InGaAl4As4P2 (Cm)

InGaAl4As4P2 was built from InGaAl4Sb6 (Cm; itself made from AlSb by substitution) by replacing 33.3% of the Sb by As in an ordered pattern, then replacing As by P, then replacing Sb by As.

The geometry is from r2SCAN (VASP, 450 eV cutoff) under symmetry constraints. Single-point runs followed with the hybrid HSE06 (VASP). Values from PBEsol (VASP) follow a separate relaxation.

Computing times, on virtual CPUs of a shared AMD EPYC server
Method | k-points | One run
r2SCAN (VASP) | 6×4×6 | not given
PBEsol (VASP) | 6×4×6 | not given
r2SCAN+D3(BJ) (GPAW) | 6×4×6 | 11 min on 8 CPUs
B3PW91 (VASP) | 3×2×3 | not given
HSE06 (VASP) | 3×2×3 | not given
One run is the wall time to compute the 12-atom cell from scratch, at fixed geometry with those k-points, plus any analysis of its bands, orbitals and charges, which differs between methods.

The formation energy's elemental references include orthorhombic P. Optical values are for the mean permittivity over polarisations, from direct transitions, broadened by 0.1 eV or more, and lack excitons, local fields and phonons. They have a k-mesh of their own (8×6×8), which can leave them a few per cent off. For HSE06 they come from the transitions of r2SCAN, all moved by the difference between the direct gaps, which can jump by a few tenths of an eV where that gap changes its k-point or its bands. The onset of absorption is not the band gap. In tests on known crystals, it was typically 23% too low in PBEsol and 8% too low in r2SCAN, but 9% too high with the hybrid HSE06.

Property | r2SCAN | HSE06 | PBEsol
Band gap (eV) | 1.54 | 1.91 | 1.12
Formation energy (eV/atom) | −0.568 | n/a | −0.390
Volume per atom (Å³) | 22.86 | n/a | 22.82
Onset of strong absorption (10 per μm), in eV | 2.92 | 3.32 | 2.44

In r2SCAN the valence edge is mainly As p. The hybrid B3PW91 in the program VASP disagrees on the band gap, giving 2.39 eV.

At 0 K, the machine-learned potential MACE-MPA-0+D3(BJ) finds no imaginary vibration in a supercell of 48 atoms.

The crystal is monoclinic (Cm). Its primitive cell in POSCAR format:
InGaAl4As4P2
1.0
0 4.008 0
-2.3195 0 6.5608
10.4309 -2.004 -0.0024
Al Ga In As P
4 1 1 4 2
Direct
0.0025 0.0005 0.0049
0.333 0.9951 0.666
0.4974 0.4978 0.9948
0.8334 0.5057 0.6668
0.665 0.0037 0.3301
0.1689 0.4959 0.3377
0.4592 0.1238 0.9184
0.791 0.1261 0.5819
0.9575 0.6254 0.915
0.6206 0.6346 0.2413
0.1235 0.1102 0.247
0.2981 0.6311 0.5961